Relaxed structures: Na2H4InO4Cl

In Na2H4InO4Cl, every Cl atom was replaced by F, Br or I. Each began in the structure of Na2H4InO4Cl, and the atoms and the lattice relaxed within its symmetry.

Na2H4InO4Cl (P4/nmm), relaxed in GAM (VASP):
{"group": "P4/nmm", "origin": 2, "cell": {"a": 7.947, "c": 5.288}, "sites": [["Cl", "2c", 0.25, 0.25, 0.8002], ["H", "8i", 0.0505, 0.25, 0.1389], ["In", "2a", 0.25, 0.75, 0], ["Na", "4e", 0, 0, 0.5], ["O", "8i", 0.0467, 0.75, 0.7525]]}

Na2H4InO4F (P4/nmm), unstable to distortion according to a learned potential, relaxed in PBEsol (VASP):
{"group": "P4/nmm", "origin": 2, "cell": {"a": 7.85, "c": 4.861}, "sites": [["F", "2c", 0.25, 0.25, 0.9602], ["H", "8i", 0.0647, 0.25, 0.1302], ["In", "2a", 0.25, 0.75, 0], ["Na", "4e", 0, 0, 0.5], ["O", "8i", 0.039, 0.75, 0.7501]]}

Na2H4InO4F (P4/nmm), unstable to distortion according to a learned potential, relaxed in r2SCAN (VASP):
{"group": "P4/nmm", "origin": 2, "cell": {"a": 7.841, "c": 4.798}, "sites": [["F", "2c", 0.25, 0.25, 0.9415], ["H", "8i", 0.0636, 0.25, 0.1312], ["In", "2a", 0.25, 0.75, 0], ["Na", "4e", 0, 0, 0.5], ["O", "8i", 0.0382, 0.75, 0.7486]]}

Na2H4InO4F (P4/nmm), unstable to distortion according to a learned potential, relaxed in GAM (VASP):
{"group": "P4/nmm", "origin": 2, "cell": {"a": 7.939, "c": 4.983}, "sites": [["F", "2c", 0.25, 0.25, 0.9446], ["H", "8i", 0.0586, 0.25, 0.1357], ["In", "2a", 0.25, 0.75, 0], ["Na", "4e", 0, 0, 0.5], ["O", "8i", 0.0408, 0.75, 0.7502]]}

Na2H4InO4Br (P4/nmm), relaxed in PBEsol (VASP):
{"group": "P4/nmm", "origin": 2, "cell": {"a": 7.876, "c": 5.233}, "sites": [["Br", "2c", 0.25, 0.25, 0.7962], ["H", "8i", 0.0526, 0.25, 0.1346], ["In", "2a", 0.25, 0.75, 0], ["Na", "4e", 0, 0, 0.5], ["O", "8i", 0.0471, 0.75, 0.7511]]}

Na2H4InO4Br (P4/nmm), relaxed in r2SCAN (VASP):
{"group": "P4/nmm", "origin": 2, "cell": {"a": 7.805, "c": 5.304}, "sites": [["Br", "2c", 0.25, 0.25, 0.7838], ["H", "8i", 0.0533, 0.25, 0.143], ["In", "2a", 0.25, 0.75, 0], ["Na", "4e", 0, 0, 0.5], ["O", "8i", 0.0478, 0.75, 0.7501]]}

Na2H4InO4Br (P4/nmm), relaxed in GAM (VASP):
{"group": "P4/nmm", "origin": 2, "cell": {"a": 8.019, "c": 5.408}, "sites": [["Br", "2c", 0.25, 0.25, 0.7848], ["H", "8i", 0.0469, 0.25, 0.1443], ["In", "2a", 0.25, 0.75, 0], ["Na", "4e", 0, 0, 0.5], ["O", "8i", 0.0507, 0.75, 0.7523]]}

Na2H4InO4I (P4/nmm), relaxed in PBEsol (VASP):
{"group": "P4/nmm", "origin": 2, "cell": {"a": 7.986, "c": 5.384}, "sites": [["H", "8i", 0.0471, 0.25, 0.1431], ["I", "2c", 0.25, 0.25, 0.7839], ["In", "2a", 0.25, 0.75, 0], ["Na", "4e", 0, 0, 0.5], ["O", "8i", 0.0531, 0.75, 0.75]]}

Na2H4InO4I (P4/nmm), relaxed in r2SCAN (VASP):
{"group": "P4/nmm", "origin": 2, "cell": {"a": 7.921, "c": 5.471}, "sites": [["H", "8i", 0.0477, 0.25, 0.1517], ["I", "2c", 0.25, 0.25, 0.7769], ["In", "2a", 0.25, 0.75, 0], ["Na", "4e", 0, 0, 0.5], ["O", "8i", 0.0541, 0.75, 0.7494]]}

Na2H4InO4I (P4/nmm), relaxed in GAM (VASP):
{"group": "P4/nmm", "origin": 2, "cell": {"a": 8.192, "c": 5.54}, "sites": [["H", "8i", 0.0401, 0.25, 0.1502], ["I", "2c", 0.25, 0.25, 0.7764], ["In", "2a", 0.25, 0.75, 0], ["Na", "4e", 0, 0, 0.5], ["O", "8i", 0.0569, 0.75, 0.7524]]}

Na2H4InO4Br (P4/nmm), held on the lattice of Na2H4InO4Cl, relaxed in HSE06 (VASP):
{"group": "P4/nmm", "origin": 2, "cell": {"a": 7.876, "c": 5.204}, "sites": [["Br", "2c", 0.25, 0.25, 0.7853], ["H", "8i", 0.0517, 0.25, 0.1395], ["In", "2a", 0.25, 0.75, 0], ["Na", "4e", 0, 0, 0.5], ["O", "8i", 0.0481, 0.75, 0.7517]]}

Na2H4InO4Br (P4/nmm), held on the lattice of Na2H4InO4Cl, relaxed in PBEsol (VASP):
{"group": "P4/nmm", "origin": 2, "cell": {"a": 7.85, "c": 5.114}, "sites": [["Br", "2c", 0.25, 0.25, 0.7917], ["H", "8i", 0.054, 0.25, 0.1336], ["In", "2a", 0.25, 0.75, 0], ["Na", "4e", 0, 0, 0.5], ["O", "8i", 0.0456, 0.75, 0.7485]]}

Na2H4InO4Br (P4/nmm), held on the lattice of Na2H4InO4Cl, relaxed in r2SCAN (VASP):
{"group": "P4/nmm", "origin": 2, "cell": {"a": 7.768, "c": 5.19}, "sites": [["Br", "2c", 0.25, 0.25, 0.7817], ["H", "8i", 0.0549, 0.25, 0.1426], ["In", "2a", 0.25, 0.75, 0], ["Na", "4e", 0, 0, 0.5], ["O", "8i", 0.0463, 0.75, 0.7473]]}

Na2H4InO4Br (P4/nmm), held on the lattice of Na2H4InO4Cl, relaxed in GAM (VASP):
{"group": "P4/nmm", "origin": 2, "cell": {"a": 7.947, "c": 5.287}, "sites": [["Br", "2c", 0.25, 0.25, 0.7829], ["H", "8i", 0.0492, 0.25, 0.1442], ["In", "2a", 0.25, 0.75, 0], ["Na", "4e", 0, 0, 0.5], ["O", "8i", 0.0487, 0.75, 0.7492]]}
